Relaxed structures from a DFT study of interstitial W in SnO (P4/nmm)

They can include metastable forms and reference structures, such as a clean host or a free molecule. Learned potentials proposed many of the starting structures, and made any amorphous part.

A periodic cell (O24Sn24W, charge +2), relaxed in r2SCAN+rVV10:
49
Lattice="7.5891 -3.7946 4.7668 3.7946 7.5891 -4.7668 -3.7946 7.5891 4.7668" pbc="T T T"
Sn 6.606 6.623 -1.185
Sn 2.734 10.443 -1.168
Sn 2.884 6.641 -1.134
Sn 2.898 2.904 -0.861
O 6.592 4.76 0
O 10.391 4.769 0.03
O 0.958 6.676 -0.012
O 2.867 8.573 0.015
O 0.872 10.371 0.006
O 2.704 12.308 0.015
O 2.897 0.902 0.085
O 0.96 2.842 0.091
O 4.727 6.652 0.065
O 4.78 2.85 0.232
O 2.892 4.77 0.182
Sn 8.522 4.783 1.136
Sn 4.803 0.812 1.188
Sn 0.893 0.901 1.194
Sn 0.856 4.78 1.187
Sn 4.795 4.829 1.227
Sn 1.14 8.459 1.247
Sn 4.773 8.59 1.155
Sn 0.85 12.332 1.158
Sn 2.481 2.633 3.258
Sn 6.876 2.699 3.328
Sn 2.595 6.773 3.315
Sn 6.801 6.746 3.423
Sn 6.665 -0.986 3.593
Sn 6.605 10.509 3.555
Sn -1.022 6.571 3.679
Sn 2.796 10.431 3.658
O 4.694 2.745 4.104
O 6.418 4.617 4.118
W 4.319 4.681 4.2
O 6.67 8.616 4.631
O 4.702 -0.885 4.717
O 2.737 1.004 4.651
O 6.68 0.966 4.666
O 0.878 2.928 4.696
O 0.963 6.473 4.687
O 2.888 8.418 4.671
O 4.681 10.451 4.716
O 5.107 6.546 4.813
O -2.888 6.689 4.776
O 2.953 4.553 5.338
Sn 4.706 1.082 5.698
Sn 4.791 8.508 5.813
Sn 0.838 4.69 5.97
Sn 5.899 5.026 6.399

A periodic cell (O24Sn24W, charge +2, atomic moments summing to 1.6 μB), relaxed in r2SCAN+rVV10:
49
Lattice="7.5891 -3.7946 4.7668 3.7946 7.5891 -4.7668 -3.7946 7.5891 4.7668" pbc="T T T"
Sn 2.889 6.633 -1.15
Sn 6.625 6.584 -1.164
Sn 2.789 10.471 -1.211
Sn 2.836 2.914 -0.938
O 2.971 8.564 -0.115
O 6.626 4.71 0.028
O 10.403 4.748 0.042
O 0.973 6.718 -0.002
O 0.935 10.327 -0.011
O 2.843 0.913 0.069
O 0.938 2.847 0.074
O 4.725 2.867 0.124
O 2.859 4.761 0.146
O 4.759 6.601 0.08
O 2.692 12.282 0.06
O 0.893 14.242 0.124
Sn 4.803 8.587 1.115
Sn 0.898 0.942 1.214
Sn 4.745 0.876 1.179
Sn 8.532 4.733 1.157
Sn 0.855 4.789 1.179
Sn 4.78 4.76 1.198
Sn 0.84 12.252 1.21
Sn 1.29 8.561 1.256
Sn 2.537 2.696 3.302
Sn 2.494 6.746 3.322
Sn 6.85 2.739 3.386
Sn 6.862 6.757 3.355
Sn 6.632 -0.993 3.597
Sn 2.811 10.423 3.612
Sn 6.629 10.463 3.606
Sn -1.078 6.53 3.782
O 6.414 4.748 4.164
O 4.805 6.713 4.243
O 4.816 2.816 4.311
W 4.33 4.774 4.302
O 2.772 1.015 4.604
O 4.697 -0.908 4.745
O 6.686 0.96 4.676
O 0.927 2.988 4.689
O 0.871 6.497 4.747
O 2.747 8.443 4.658
O 6.705 8.51 4.656
O 4.713 10.355 4.731
O 2.956 4.747 5.459
Sn 4.724 1.073 5.729
Sn 4.724 8.398 5.721
Sn 0.844 4.7 6.028
Sn 6.055 4.774 6.472

A periodic cell (O24Sn24W, charge +1, atomic moments summing to 0.9 μB), relaxed in r2SCAN+rVV10:
49
Lattice="7.5891 -3.7946 4.7668 3.7946 7.5891 -4.7668 -3.7946 7.5891 4.7668" pbc="T T T"
Sn 2.635 3.023 -1.398
Sn 2.882 10.445 -1.153
Sn 2.854 6.669 -1.078
Sn 6.545 6.605 -0.997
O 4.719 2.905 -0.432
O 2.809 4.695 -0.061
O 0.951 2.848 -0.019
O 8.55 2.912 -0.003
O 2.871 8.594 0.004
O 0.982 10.474 -0.017
O 10.456 4.733 0.075
O 4.725 10.501 0.096
O 6.633 4.678 0.16
O 4.65 6.6 0.187
O 8.503 6.582 0.182
O 1.032 6.67 0.167
O 6.545 8.52 0.183
Sn 1.029 0.933 1.072
Sn 4.683 4.605 1.129
Sn 0.939 12.371 1.135
Sn 0.999 4.708 1.221
Sn 1.005 8.61 1.197
Sn 8.556 4.724 1.308
Sn 4.69 8.569 1.272
Sn 4.678 0.948 2.429
Sn -1.132 6.492 3.367
Sn 3.047 6.461 3.377
Sn 3.037 10.704 3.443
Sn 6.664 6.624 3.644
Sn 6.613 10.469 3.602
Sn 2.809 2.81 3.739
Sn 6.58 -0.956 3.753
Sn 6.679 2.887 3.766
O 0.987 6.633 4.327
O -0.986 8.545 4.385
O 2.906 8.591 4.374
O -0.955 4.81 4.712
O 2.861 4.774 4.718
O -2.854 6.634 4.684
O 4.725 6.633 4.734
W 0.971 8.569 4.714
O 6.607 8.556 4.736
O 6.685 0.952 4.938
O 4.721 2.893 4.917
O 6.665 4.81 4.937
Sn 0.948 4.899 5.824
Sn 4.67 8.565 5.803
Sn 4.714 0.935 6.002
Sn 4.703 4.789 5.981

A periodic cell (O24Sn24W, charge +1, atomic moments summing to 2.3 μB), relaxed in r2SCAN+rVV10:
49
Lattice="7.5891 -3.7946 4.7668 3.7946 7.5891 -4.7668 -3.7946 7.5891 4.7668" pbc="T T T"
Sn 2.622 3.054 -1.364
Sn 2.837 6.674 -1.108
Sn 2.87 10.421 -1.138
Sn 6.614 6.651 -1.018
O 4.716 2.948 -0.396
O 0.961 2.847 0.027
O 8.525 2.903 -0.045
O 2.794 4.748 -0.033
O 2.852 8.557 0.02
O 0.968 10.466 0.004
O 6.644 4.73 0.061
O 10.446 4.713 0.121
O 4.704 6.621 0.079
O 0.968 6.664 0.118
O 4.724 10.469 0.082
O 8.512 6.583 0.221
O 6.584 8.531 0.191
Sn 1.022 0.922 1.108
Sn 4.715 4.655 1.107
Sn 0.952 12.371 1.142
Sn 0.986 4.721 1.239
Sn 4.708 8.549 1.247
Sn 0.983 8.596 1.176
Sn 8.524 4.694 1.283
Sn 4.753 0.977 2.451
Sn 3.037 6.447 3.386
Sn -1.125 6.47 3.376
Sn 3.021 10.689 3.393
Sn 6.672 6.638 3.621
Sn 6.629 10.47 3.608
Sn 2.832 2.827 3.747
Sn 6.583 -0.973 3.773
Sn 6.641 2.876 3.79
O -0.996 8.55 4.348
O 2.893 8.583 4.319
O 0.957 6.6 4.401
W 0.956 8.571 4.636
O -0.965 4.768 4.712
O -2.834 6.638 4.706
O 4.733 6.642 4.721
O 2.862 4.768 4.767
O 6.621 8.57 4.752
O 6.649 4.794 4.883
O 6.672 0.94 4.956
O 4.729 2.896 4.969
Sn 4.678 8.571 5.793
Sn 0.93 4.859 5.854
Sn 4.719 0.933 6.045
Sn 4.707 4.806 6.002

A periodic cell (O24Sn24W, atomic moments summing to 1.3 μB), relaxed in r2SCAN+rVV10:
49
Lattice="7.5891 -3.7946 4.7668 3.7946 7.5891 -4.7668 -3.7946 7.5891 4.7668" pbc="T T T"
Sn 2.85 2.824 -1.22
Sn 6.695 6.556 -1.245
Sn 2.902 6.707 -1.242
Sn 2.93 10.488 -1.203
O 0.942 6.743 -0.179
O 0.873 2.866 -0.099
O 2.848 4.731 -0.149
O 4.822 6.62 -0.141
O 2.956 8.621 -0.065
O 0.962 10.452 -0.114
O 2.797 1.035 0.044
O 4.744 2.822 -0.032
O 6.695 4.686 -0.048
O 8.573 2.773 0.067
Sn 0.963 4.827 1.024
Sn 0.922 0.987 1.135
Sn 8.544 4.739 1.137
Sn 4.748 4.77 1.059
Sn 4.894 8.548 1.065
Sn 0.965 8.592 1.062
Sn 1.05 12.297 1.167
Sn 8.71 1.098 1.421
Sn 4.59 1.174 1.364
Sn 2.879 6.793 2.563
Sn 2.85 2.842 3.49
Sn 6.615 -0.959 3.591
Sn 6.563 2.954 3.556
Sn 6.694 10.362 3.641
Sn -0.828 6.679 3.744
Sn 6.521 6.679 3.727
Sn 2.913 10.264 3.653
O 2.855 4.979 3.97
O 2.928 0.871 4.637
O 6.579 1.043 4.639
O 6.647 -2.886 4.703
O 4.8 -0.982 4.755
O 1.129 2.889 4.769
O 4.599 2.927 4.798
O -0.844 4.699 4.828
O 6.568 4.752 4.827
O -2.778 6.606 4.804
O 6.709 8.553 4.87
W 2.812 6.371 5.207
O 0.846 6.826 5.188
O 4.828 6.763 5.175
O 2.865 8.426 5.452
Sn 4.746 0.962 5.846
Sn 0.852 4.5 6.224
Sn 4.865 4.582 6.216

A periodic cell (O24Sn24W, atomic moments summing to 1.7 μB), relaxed in r2SCAN+rVV10:
49
Lattice="7.5891 -3.7946 4.7668 3.7946 7.5891 -4.7668 -3.7946 7.5891 4.7668" pbc="T T T"
Sn 2.877 6.585 -1.184
Sn 2.828 10.585 -1.242
Sn 6.544 6.637 -1.072
O 2.985 4.477 -0.669
O 1.128 2.534 -0.333
O 2.861 8.657 -0.143
O 0.973 10.541 -0.058
O 8.484 2.964 -0.013
O 8.464 6.706 0.017
O 6.529 8.593 -0.005
O 6.556 4.831 0.137
O 10.367 4.821 0.097
O 1.133 6.569 0.095
O 4.585 6.627 0.157
O 4.919 2.763 0.551
W 2.856 3.047 0.714
O 2.979 0.902 0.757
Sn 1.061 8.583 1.082
Sn 4.645 8.635 1.119
Sn 0.955 12.416 1.09
Sn 8.506 4.811 1.209
Sn 0.823 0.88 1.348
Sn 5.015 0.809 1.464
Sn 4.85 4.926 1.547
Sn 0.841 4.952 1.549
Sn -1.122 10.386 2.799
Sn 6.678 6.676 3.512
Sn 2.824 2.835 3.559
Sn 6.797 2.778 3.61
Sn 2.873 6.695 3.583
Sn 6.607 10.555 3.595
Sn 6.71 -0.961 3.669
Sn -0.865 6.918 3.766
Sn 2.693 10.507 3.787
O 4.793 2.773 4.615
O 0.926 2.946 4.671
O 2.885 4.689 4.651
O 6.766 4.707 4.696
O 4.79 6.629 4.673
O 6.616 8.643 4.651
O -0.953 4.901 4.766
O -2.897 6.761 4.794
O 2.936 8.534 4.77
O 6.774 0.86 4.872
O 1.084 6.683 4.872
Sn 4.778 4.691 5.766
Sn 4.761 0.969 5.906
Sn 0.961 4.763 5.896
Sn 4.818 8.591 5.851

A periodic cell (O24Sn24W, charge -1, atomic moments summing to 1.1 μB), relaxed in r2SCAN+rVV10:
49
Lattice="7.5891 -3.7946 4.7668 3.7946 7.5891 -4.7668 -3.7946 7.5891 4.7668" pbc="T T T"
Sn 2.841 2.798 -1.169
Sn 2.829 6.666 -1.248
Sn 6.677 6.689 -1.187
Sn 2.697 10.504 -1.132
O 4.75 2.781 -0.117
O 2.802 4.706 -0.134
O 6.681 4.719 -0.131
O 4.693 6.677 -0.145
O 2.794 8.578 -0.12
O 2.834 0.937 0.047
O 0.93 2.823 -0.025
O 1.039 6.679 0.046
O 0.984 14.197 0.041
O 1.048 10.483 0.47
Sn 4.77 8.628 1.027
Sn 0.889 0.955 1.115
Sn 4.761 0.972 1.142
Sn 0.955 4.743 1.069
Sn 4.757 4.75 1.078
Sn 8.618 4.771 1.063
Sn 8.375 1.142 1.371
Sn 1.204 8.403 1.353
Sn 1.152 12.508 1.41
Sn 6.709 6.732 2.317
Sn 2.837 2.902 3.434
Sn 6.691 -0.946 3.482
Sn 2.883 10.419 3.539
Sn 6.722 3.066 3.631
Sn -0.922 6.65 3.614
Sn 2.989 6.635 3.72
Sn 6.665 10.233 3.682
O 6.704 -2.9 4.581
O 4.876 -0.893 4.602
O 6.751 1.032 4.577
O 2.881 1.085 4.596
O 0.901 2.945 4.563
O 4.777 2.957 4.581
W 6.665 6.648 4.736
O 4.735 10.379 4.734
O 2.859 4.693 4.771
O -0.94 4.805 4.818
O 1.01 6.638 4.78
O 2.885 8.541 4.787
O 6.72 4.681 5.231
O 4.702 6.588 5.208
O 6.649 8.602 5.284
Sn 4.859 1.031 5.793
Sn 0.981 4.713 5.883
Sn 4.602 4.52 6.085

A periodic cell (O24Sn24W, charge +4), relaxed in r2SCAN+rVV10:
49
Lattice="7.5891 -3.7946 4.7668 3.7946 7.5891 -4.7668 -3.7946 7.5891 4.7668" pbc="T T T"
Sn 6.626 6.568 -1.159
Sn 2.941 6.65 -1.119
Sn 2.765 10.437 -1.145
Sn 2.87 2.93 -0.999
O 2.846 0.922 0.019
O 0.957 2.867 0.012
O 6.613 4.688 0.019
O 8.474 6.646 -0.009
O 0.973 6.684 -0.035
O 2.944 8.549 0.033
O 4.719 2.851 0.14
O 2.889 4.78 0.11
O 10.447 4.771 0.095
O 4.803 6.626 0.126
O 0.916 10.31 0.08
O 2.682 12.274 0.054
O 0.908 14.271 0.166
Sn 0.855 4.767 1.132
Sn 4.709 0.887 1.193
Sn 0.948 0.985 1.162
Sn 4.784 4.749 1.168
Sn 8.534 4.729 1.171
Sn 1.189 8.488 1.198
Sn 4.851 8.597 1.161
Sn 0.846 12.28 1.247
Sn 2.478 2.635 3.289
Sn 6.862 2.718 3.361
Sn 2.438 6.831 3.353
Sn 6.909 6.781 3.368
Sn 6.6 -0.999 3.594
Sn 2.808 10.412 3.642
Sn 6.646 10.478 3.627
Sn -1.093 6.527 3.772
W 4.34 4.775 4.153
O 6.435 4.751 4.15
O 4.809 6.637 4.285
O 4.824 2.901 4.35
O 2.806 1.014 4.585
O 6.656 0.952 4.659
O 0.92 2.949 4.69
O 0.848 6.522 4.743
O 2.758 8.436 4.717
O 6.71 8.518 4.678
O 4.716 10.364 4.726
O 2.936 4.801 5.276
Sn 4.726 1.042 5.737
Sn 4.74 8.43 5.763
Sn 0.85 4.696 6.003
Sn 6.006 4.755 6.457

A periodic cell (O24Sn24W, charge +2), relaxed in r2SCAN+rVV10:
49
Lattice="7.5891 -3.7946 4.7668 3.7946 7.5891 -4.7668 -3.7946 7.5891 4.7668" pbc="T T T"
Sn 2.615 3.034 -1.415
Sn 2.871 10.441 -1.157
Sn 2.843 6.676 -1.088
Sn 6.552 6.613 -0.994
O 4.702 2.868 -0.439
O 0.92 2.855 -0.056
O 2.818 4.685 -0.067
O 8.547 2.896 0.012
O 10.433 4.754 0.04
O 2.871 8.594 -0.007
O 0.986 10.477 -0.014
O 6.614 4.684 0.151
O 4.647 6.611 0.162
O 8.496 6.593 0.195
O 1.033 6.652 0.173
O 6.559 8.526 0.184
Sn 0.977 0.951 1.064
Sn 4.673 4.644 1.131
Sn 0.942 12.368 1.136
Sn 1.003 4.697 1.215
Sn 1.011 8.611 1.184
Sn 8.543 4.722 1.304
Sn 4.694 8.571 1.253
Sn 4.73 0.944 2.473
Sn -1.155 6.483 3.388
Sn 3.062 6.462 3.365
Sn 3.054 10.703 3.456
Sn 6.683 6.621 3.638
Sn 6.606 10.461 3.604
Sn 2.834 2.799 3.74
Sn 6.553 -0.935 3.762
Sn 6.687 2.886 3.788
O 1.009 6.669 4.34
O -0.971 8.573 4.41
O 2.884 8.56 4.389
O -0.94 4.811 4.716
O 2.866 4.763 4.689
O -2.863 6.648 4.698
O 4.728 6.631 4.719
W 0.965 8.569 4.726
O 6.615 8.552 4.737
O 0.955 2.897 4.829
O 4.72 2.898 4.938
O 6.662 4.803 4.935
O 6.679 0.947 4.966
Sn 0.965 4.852 5.812
Sn 4.703 8.552 5.816
Sn 4.704 0.937 6.031
Sn 4.704 4.8 5.972

A periodic cell (O24Sn24W, atomic moments summing to 1.7 μB), relaxed in r2SCAN+rVV10:
49
Lattice="7.5891 -3.7946 4.7668 3.7946 7.5891 -4.7668 -3.7946 7.5891 4.7668" pbc="T T T"
Sn 2.821 2.791 -1.185
Sn 2.823 6.673 -1.241
Sn 6.687 6.7 -1.246
Sn 2.745 10.496 -1.089
O 4.764 2.791 -0.166
O 2.813 4.719 -0.153
O 6.678 4.729 -0.186
O 4.714 6.663 -0.179
O 2.842 0.945 0.038
O 0.935 2.818 -0.02
O 8.527 2.842 0.027
O 1.032 6.679 0.039
O 2.847 8.559 -0.041
O 0.973 14.225 0.04
O 1.038 10.466 0.455
Sn 4.756 4.725 1.031
Sn 8.565 4.805 1.031
Sn 4.803 8.584 1.005
Sn 0.923 0.975 1.145
Sn 4.759 0.989 1.135
Sn 0.967 4.736 1.074
Sn 8.363 1.144 1.385
Sn 1.198 8.372 1.372
Sn 1.152 12.532 1.392
Sn 6.693 6.703 2.305
Sn 2.841 2.911 3.441
Sn 6.691 -0.942 3.497
Sn 2.902 10.406 3.527
Sn 6.718 3.004 3.61
Sn -0.919 6.654 3.616
Sn 2.956 6.626 3.724
Sn 6.659 10.316 3.691
O 4.846 -0.882 4.587
O 6.744 1.015 4.598
O 2.886 1.064 4.574
O 4.773 2.939 4.574
O 6.658 -2.87 4.669
O 0.921 2.903 4.66
O 2.851 4.693 4.787
O -0.938 4.804 4.823
O 1.007 6.649 4.788
W 6.662 6.637 4.803
O 2.899 8.55 4.784
O 6.722 4.683 5.174
O 4.713 6.591 5.195
O 6.637 8.594 5.202
Sn 4.846 1.034 5.789
Sn 0.979 4.738 5.917
Sn 4.592 4.502 6.086

A periodic cell (O24Sn24W), relaxed in r2SCAN+rVV10:
49
Lattice="7.5891 -3.7946 4.7668 3.7946 7.5891 -4.7668 -3.7946 7.5891 4.7668" pbc="T T T"
Sn 2.823 2.805 -1.182
Sn 2.83 6.686 -1.242
Sn 6.68 6.678 -1.188
Sn 2.73 10.501 -1.127
O 4.732 2.794 -0.123
O 2.79 4.726 -0.141
O 6.685 4.713 -0.109
O 4.708 6.674 -0.134
O 2.819 8.58 -0.087
O 2.823 0.93 0.03
O 0.931 2.824 -0.016
O 0.98 14.18 0.046
O 1.019 6.706 0.05
O 1.024 10.484 0.398
Sn 4.782 8.631 1.025
Sn 0.891 0.95 1.119
Sn 4.741 0.974 1.138
Sn 0.947 4.748 1.066
Sn 4.735 4.747 1.051
Sn 8.641 4.768 1.05
Sn 8.365 1.156 1.372
Sn 1.21 8.404 1.365
Sn 1.161 12.513 1.421
Sn 6.708 6.713 2.361
Sn 2.846 2.895 3.438
Sn 6.704 -0.948 3.478
Sn 2.884 10.423 3.544
Sn 6.724 3.062 3.636
Sn -0.92 6.635 3.619
Sn 2.971 6.643 3.716
Sn 6.674 10.243 3.677
O 6.71 -2.902 4.571
O 4.872 -0.905 4.603
O 6.747 1.034 4.564
O 2.891 1.061 4.601
O 0.925 2.935 4.578
O 4.778 2.953 4.601
O 4.752 10.379 4.737
O 2.867 4.706 4.754
O -0.932 4.794 4.832
O 1.003 6.644 4.776
W 6.653 6.645 4.79
O 2.872 8.559 4.797
O 6.699 4.712 5.225
O 4.712 6.601 5.166
O 6.65 8.57 5.252
Sn 4.863 1.015 5.778
Sn 0.992 4.717 5.882
Sn 4.579 4.51 6.094

A periodic cell (O24Sn24W, atomic moments summing to 2.9 μB), relaxed in r2SCAN+rVV10:
49
Lattice="7.5891 -3.7946 4.7668 3.7946 7.5891 -4.7668 -3.7946 7.5891 4.7668" pbc="T T T"
Sn 2.85 6.669 -1.259
Sn 2.829 2.837 -1.206
Sn 6.685 6.677 -1.235
Sn 2.791 10.461 -1.134
O 4.752 2.837 -0.162
O 4.741 6.653 -0.159
O 2.843 4.741 -0.125
O 6.68 4.734 -0.146
O 2.878 8.532 -0.067
O 0.951 2.86 -0.044
O 1.023 6.668 0.009
O 1.074 10.458 0.322
Sn 4.768 4.742 1.036
Sn 0.934 0.988 1.108
Sn 4.734 0.998 1.094
Sn 0.971 4.744 1.079
Sn 8.587 4.806 1.081
Sn 4.822 8.569 1.057
Sn 1.243 8.348 1.343
Sn 1.177 12.535 1.349
Sn 8.35 1.202 1.359
Sn 6.649 6.643 2.453
Sn 6.678 -0.923 3.511
Sn 2.858 2.883 3.468
Sn 2.899 10.437 3.511
Sn -0.918 6.644 3.577
Sn 6.669 2.994 3.65
Sn 2.971 6.651 3.699
Sn 6.656 10.327 3.659
O 6.683 -2.852 4.645
O 4.827 -0.91 4.612
O 2.88 1.014 4.602
O 6.695 1.009 4.661
O 0.95 2.886 4.65
O 4.73 2.882 4.678
O 2.857 4.712 4.744
O 1 6.664 4.75
O -0.956 8.55 4.73
O 4.738 10.453 4.745
O -0.912 4.791 4.771
O -2.804 6.642 4.778
O 2.879 8.588 4.767
W 6.657 6.63 5.108
O 6.645 8.632 5.138
O 6.68 4.64 5.179
O 4.662 6.621 5.172
Sn 4.79 0.957 5.843
Sn 0.989 4.741 5.873
Sn 4.546 4.499 6.11

A periodic cell (O24Sn24W, charge -2, atomic moments summing to 1.7 μB), relaxed in r2SCAN+rVV10:
49
Lattice="7.5891 -3.7946 4.7668 3.7946 7.5891 -4.7668 -3.7946 7.5891 4.7668" pbc="T T T"
Sn 2.838 6.648 -1.251
Sn 2.841 2.811 -1.192
Sn 6.68 6.683 -1.199
Sn 2.717 10.497 -1.15
O 4.752 2.792 -0.129
O 2.798 4.695 -0.112
O 6.687 4.725 -0.119
O 4.699 6.659 -0.143
O 2.813 8.557 -0.139
O 2.836 0.958 0.046
O 0.918 2.823 -0.024
O 1.041 6.666 0.043
O 0.984 14.202 0.03
O 1.094 10.48 0.417
Sn 4.774 8.611 1.037
Sn 0.893 0.959 1.119
Sn 0.948 4.74 1.09
Sn 4.768 4.738 1.108
Sn 8.616 4.776 1.086
Sn 4.776 0.984 1.158
Sn 8.369 1.137 1.367
Sn 1.232 8.378 1.353
Sn 1.151 12.495 1.393
Sn 6.697 6.726 2.341
Sn 2.834 2.905 3.438
Sn 6.678 -0.94 3.476
Sn 2.883 10.431 3.53
Sn 6.709 3.052 3.611
Sn -0.916 6.664 3.602
Sn 2.983 6.634 3.688
Sn 6.66 10.253 3.668
O 6.697 -2.902 4.583
O 4.868 -0.891 4.612
O 6.734 1.039 4.58
O 2.879 1.079 4.602
O 0.898 2.937 4.584
O 4.768 2.966 4.598
O 4.728 10.39 4.745
O 2.843 4.694 4.767
O -0.929 4.821 4.797
W 6.669 6.634 4.813
O 1.006 6.654 4.768
O 2.878 8.549 4.771
O 6.731 4.674 5.247
O 4.679 6.584 5.19
O 6.64 8.61 5.241
Sn 4.854 1.031 5.818
Sn 0.979 4.729 5.888
Sn 4.594 4.529 6.105

A periodic cell (O24Sn24W, charge +3, atomic moments summing to 0.8 μB), relaxed in r2SCAN+rVV10:
49
Lattice="7.5891 -3.7946 4.7668 3.7946 7.5891 -4.7668 -3.7946 7.5891 4.7668" pbc="T T T"
Sn 6.621 6.583 -1.171
Sn 2.766 10.444 -1.154
Sn 2.919 6.629 -1.137
Sn 2.862 2.921 -0.931
O 0.964 6.692 -0.067
O 6.612 4.703 -0.001
O 2.925 8.552 0.004
O 2.68 12.289 0.044
O 2.847 0.929 0.069
O 0.953 2.876 0.08
O 2.886 4.768 0.141
O 10.421 4.763 0.06
O 4.774 6.623 0.096
O 0.911 10.301 0.055
O 0.915 14.27 0.138
O 4.732 2.865 0.166
Sn 8.529 4.737 1.145
Sn 4.817 8.578 1.145
Sn 0.9 0.95 1.22
Sn 4.751 0.869 1.181
Sn 0.846 4.803 1.151
Sn 4.793 4.785 1.203
Sn 1.179 8.458 1.194
Sn 0.84 12.286 1.227
Sn 2.532 2.651 3.293
Sn 6.828 2.71 3.319
Sn 2.5 6.784 3.329
Sn 6.876 6.763 3.399
Sn 6.631 -0.986 3.607
Sn 2.799 10.408 3.634
Sn 6.645 10.488 3.599
Sn -1.073 6.547 3.776
O 6.404 4.667 4.138
O 4.701 2.833 4.209
W 4.336 4.793 4.226
O 4.95 6.673 4.423
O 2.766 1.002 4.611
O 6.736 8.568 4.65
O 4.694 -0.914 4.744
O 6.653 0.986 4.662
O 0.921 2.954 4.704
O 0.886 6.491 4.707
O 2.796 8.422 4.675
O 4.707 10.379 4.693
O 2.957 4.729 5.369
Sn 4.709 1.076 5.716
Sn 4.773 8.436 5.747
Sn 0.844 4.687 6.011
Sn 6.001 4.826 6.464

A periodic cell (O24Sn24W, charge +3, atomic moments summing to 0.9 μB), relaxed in r2SCAN+rVV10:
49
Lattice="7.5891 -3.7946 4.7668 3.7946 7.5891 -4.7668 -3.7946 7.5891 4.7668" pbc="T T T"
Sn 2.634 3.071 -1.387
Sn 2.825 6.692 -1.136
Sn 2.839 10.387 -1.147
Sn 6.628 6.707 -0.997
O 4.738 2.937 -0.409
O 2.818 4.752 -0.066
O 0.956 2.834 -0.017
O 8.496 2.877 -0.027
O 6.645 4.765 -0.032
O 4.716 6.646 0.031
O 2.83 8.54 0.026
O 4.721 10.443 0.039
O 0.965 10.47 0.035
O 10.401 4.727 0.112
O 0.963 6.64 0.113
O 8.498 6.612 0.246
O 6.602 8.546 0.231
Sn 4.727 4.69 1.044
Sn 0.95 0.93 1.121
Sn 0.971 12.39 1.128
Sn 1.013 4.699 1.226
Sn 0.974 8.586 1.184
Sn 8.483 4.692 1.27
Sn 4.691 8.55 1.256
Sn 4.783 0.987 2.504
Sn 3.045 6.43 3.379
Sn -1.135 6.452 3.37
Sn 3.036 10.692 3.371
Sn 6.682 6.648 3.631
Sn 6.608 10.467 3.611
Sn 6.566 -0.956 3.812
Sn 2.836 2.798 3.771
Sn 6.651 2.857 3.828
O 0.957 6.608 4.401
O -0.921 8.568 4.433
O 2.835 8.569 4.379
O 2.857 4.743 4.724
O -0.958 4.756 4.671
O 4.731 6.648 4.718
O -2.833 6.671 4.693
W 0.959 8.567 4.667
O 6.643 8.58 4.779
O 6.653 4.777 4.859
O 6.682 0.93 4.999
O 4.736 2.889 4.973
Sn 0.929 4.822 5.808
Sn 4.728 8.564 5.828
Sn 4.713 4.809 5.984
Sn 4.718 0.941 6.099

A periodic cell (O50Sn50W, charge +1, atomic moments summing to 1 μB), relaxed in r2SCAN+rVV10:
101
Lattice="0 -11.3837 4.7668 -7.5891 3.7946 9.5336 -11.3837 3.7946 -4.7668" pbc="T T T"
Sn -12.331 -0.967 -1.117
Sn -8.5 -0.982 -1.083
Sn -12.333 2.861 -1.118
Sn -8.542 2.86 -1.127
O -10.435 -4.767 0.026
O -12.338 -2.871 0.019
O -10.417 -0.964 0.028
O -12.335 0.947 0.026
O -8.545 0.962 0.015
O -14.242 2.868 0.03
O -10.444 2.866 0.039
O -8.524 -2.895 0.058
O -4.783 -2.859 0.21
O -6.686 -0.954 0.174
O -2.864 -0.914 0.227
O -4.772 0.982 0.178
Sn -10.437 0.951 1.137
Sn -6.664 -6.682 1.247
Sn -10.421 -6.625 1.242
Sn -10.443 -2.877 1.17
Sn -14.248 0.946 1.159
Sn -6.689 0.993 1.24
Sn -14.267 4.781 1.162
Sn -6.657 -2.896 1.267
Sn -2.848 -2.856 1.334
Sn -2.858 0.979 1.299
Sn -12.515 -1.125 3.375
Sn -8.351 -1.145 3.409
Sn -12.549 3.049 3.407
Sn -8.37 3.067 3.384
Sn -12.332 -4.774 3.614
Sn -8.539 -4.78 3.62
Sn -4.74 -4.746 3.615
Sn -4.718 -0.94 3.628
Sn -4.754 -8.582 3.674
Sn -0.962 -8.586 3.665
Sn -16.219 2.845 3.69
O -10.425 -0.973 4.395
O -12.373 0.957 4.401
O -8.502 0.988 4.408
O -10.456 2.899 4.396
O -12.342 -2.828 4.712
O -8.517 -2.849 4.742
O -14.223 -0.965 4.699
O -6.651 -0.959 4.748
O -14.261 2.861 4.734
O -6.651 2.893 4.706
O -2.85 -8.557 4.819
O -6.656 -8.515 4.795
O -4.742 -6.654 4.777
O -12.345 -6.626 4.804
O -8.549 -6.62 4.81
O -14.223 -4.723 4.784
O -10.446 -4.72 4.788
O -6.633 -4.746 4.772
O -2.854 -4.749 4.784
O -4.747 -2.839 4.775
O -16.118 0.92 4.815
W -10.432 0.963 4.752
O -4.77 0.977 4.78
O -16.154 4.744 4.83
O -12.374 4.738 4.756
O -0.954 -10.436 4.89
O -18.018 6.643 4.89
Sn -10.439 -2.786 5.842
Sn -14.169 0.938 5.837
Sn -6.71 0.97 5.834
Sn -2.863 -6.66 5.919
Sn -6.624 -6.615 5.923
Sn -14.213 -2.823 5.93
Sn -10.447 -6.606 5.953
Sn -6.632 -2.852 5.954
Sn -14.25 4.742 5.972
Sn -17.99 4.743 6.094
Sn -10.424 0.934 7.245
Sn -4.712 -8.5 8.384
Sn -16.156 -4.755 8.447
Sn -12.333 -4.696 8.436
Sn -4.799 -4.748 8.395
Sn -16.107 -0.978 8.436
Sn -8.561 -4.665 8.467
Sn -12.307 -0.967 8.577
Sn -8.501 -1.016 8.601
Sn -8.547 2.829 8.601
Sn -12.378 2.881 8.555
O -8.537 -6.623 9.509
O -4.741 -6.629 9.583
O -10.46 -4.764 9.619
O -6.645 -4.753 9.585
O -14.239 -4.748 9.568
O -16.128 -2.862 9.606
O -14.228 -0.988 9.629
O -12.333 -2.873 9.66
O -8.534 -2.906 9.778
O -10.425 -1.013 9.779
O -6.603 -0.988 9.759
O -8.492 0.927 9.78
Sn -10.449 -6.711 10.636
Sn -6.649 -6.653 10.718
Sn -6.584 -2.908 10.843
Sn -10.451 -2.903 10.878
